Crystal record: LiMgNiF6 (P-31c)

The starting structure is that of LiCaVF6 (P-31c), with V replaced by Ni, and Ca replaced by Mg.

VASP relaxed the atoms and the lattice in PBE+U, with PBE PAW potentials (Li_sv, F, Mg, Ni_pv), a 520 eV cutoff, Gaussian smearing of 0.05 eV, U = 6.2 eV on Ni d and 5×5×3 k-points along the computed cell's own vectors. r2SCAN was run once at that geometry, with no U, from the same starting spins. The spins are collinear and spin–orbit coupling is left out, so no moment has an orbital part. An atom's moment is the part within a sphere round it, so the atoms' moments needn't add up to the cell's. In a test, such moments on V to Ni lay typically 0.2 to 0.4 μB from measured ordered moments. In a test, a search of spin orders like the one below ended with antiparallel spins for three in four known antiferromagnets, and with parallel ones for seven in eight ferromagnets.

Computing times, on virtual CPUs of a shared server
Method | k-points | Work | Runs | Total CPU time
PBE+U (VASP) | 5×5×3 | 1 cell of 18 atoms, relaxed | 6 | 57 min
r2SCAN (VASP) | 5×5×3 | 1 cell of 18 atoms, fixed geometry | 1 | 24 min
A total includes any relaxation, mostly from another method's geometry, and further runs for band edges, spin states, other properties or references, whose cells and meshes can differ.

The PBE+U formation energy is against the pure elements, each relaxed by the same method but with no U on Ni. It includes the fitted corrections of Wang et al. (2021) that the Materials Project uses: −0.462 eV for each F and −2.541 eV for each Ni. In a test on known compounds, such values lay typically 0.05 eV per atom from measured enthalpies, and over 0.18 in one case of ten. It doesn't show whether the crystal is stable against other compounds.

The crystal is trigonal (P-31c). Its 18-atom cell in fractional coordinates:
a, b, c = 4.971, 4.971, 8.924 Å; α, β, γ = 90°, 90°, 120°
Li 0.3333 0.6667 0.75
Li 0.6667 0.3333 0.25
F 0.6712 0.0155 0.6305
F 0.3288 0.9845 0.3695
F 0.9845 0.6557 0.6305
F 0.6712 0.6557 0.8695
F 0.0155 0.3443 0.3695
F 0.3288 0.3443 0.1305
F 0.3443 0.3288 0.6305
F 0.9845 0.3288 0.8695
F 0.6557 0.6712 0.3695
F 0.0155 0.6712 0.1305
F 0.3443 0.0155 0.8695
F 0.6557 0.9845 0.1305
Mg 0 0 0.5
Mg 0 0 0
Ni 0.6667 0.3333 0.75
Ni 0.3333 0.6667 0.25

Spin moments in μB, in the same order of atoms:
PBE+U: 0.00 0.00 0.10 0.10 0.10 0.10 0.10 0.10 0.10 0.10 0.10 0.10 0.10 0.10 0.00 0.00 2.34 2.34
r2SCAN: 0.00 0.00 0.00 0.00 0.00 0.00 0.00 0.00 0.00 0.00 0.00 0.00 0.00 0.00 0.00 0.00 1.00 1.00

Property | Method and value
Net spin moment of the 18-atom cell | PBE+U gives 6.00 μB, r2SCAN gives 2.00 μB
Formation energy | PBE+U gives −2.850 eV/atom
Volume | PBE+U gives 10.61 Å³ per atom

In PBE+U the state given has parallel spins, and a gap at the computed k-points. Its spins started with sizes of 1 μB on Ni. The crystal was first relaxed from a start with parallel spins, and one other pattern of signs was then tried at that geometry. The first state is the one given. The other had antiparallel spins that cancel, and lay within 1 meV per atom of Ni of it, above or below. So small a difference leaves the true order open. The relaxation kept the symmetry of the atoms and their starting spins. Any distortions of under 0.02 Å were then averaged out. r2SCAN reached another spin state than PBE+U did.